NaLiH2S2 (Pm)

NaLiH2S2 was derived from NaAgH2S2 (Pm; itself made from NaOH by substitution) by replacing Ag by Li.

r2SCAN: meta-GGA DFT (VASP), gave the structure
PBE0: hybrid DFT (VASP), at the r2SCAN geometry
PBEsol: plane-wave DFT (VASP), relaxed for itself
SevenNet-l3i5+D3(BJ): machine-learned potential, relaxed for itself

Computing times, on virtual CPUs of a shared Intel Xeon server
Method | k-points | One run
r2SCAN (VASP) | 7×6×5 | 5.3 min on 1 CPU
PBEsol (VASP) | 7×6×5 | 37 s on 1 CPU
SCAN (VASP) | 7×6×5 | 4.7 min on 1 CPU
PBE0 (VASP) | 4×4×3 | 63 s on 4 CPUs
SevenNet-l3i5+D3(BJ) | n/a | under 1 s on 1 CPU
One run is the wall time to compute the 6-atom cell from scratch, at fixed geometry with those k-points, plus any analysis of its bands, orbitals and charges, which differs between methods.

The formation energy's elemental references include the S8 molecule.

data_NaLiH2S2
_symmetry_space_group_name_H-M 'Pm'
_symmetry_Int_Tables_number 6
_cell_length_a 3.967
_cell_length_b 4.382
_cell_length_c 5.826
_cell_angle_alpha 90
_cell_angle_beta 92.39
_cell_angle_gamma 90
loop_
_atom_site_label
_atom_site_fract_x
_atom_site_fract_y
_atom_site_fract_z
H1 0.1354 0 0.3321
H2 0.2574 0.5 0.6236
Na1 0.7633 0 0.7776
S1 0.2672 0.5 0.854
S2 0.7984 0 0.2969
Li1 0.7783 0.5 0.1157

Property | Method and value
Band gap (eV) | r2SCAN gives 3.85, PBE0 gives 5.29, PBEsol gives 3.23
Formation energy (eV/atom) | r2SCAN gives −0.841, PBEsol gives −0.731, SevenNet-l3i5+D3(BJ) gives −0.796
Volume per atom (Å³) | r2SCAN gives 16.86, PBEsol gives 16.57, SevenNet-l3i5+D3(BJ) gives 16.15
Harmonic-mean electron mass (m_e) | r2SCAN gives 0.516, PBEsol gives 0.476

In r2SCAN the gap is direct; the valence edge is mainly S p; the conduction edge is mainly S s and S p.

At 0 K, SevenNet-l3i5+D3(BJ) finds it unstable, with imaginary vibration at the zone centre (down to 156i cm⁻¹).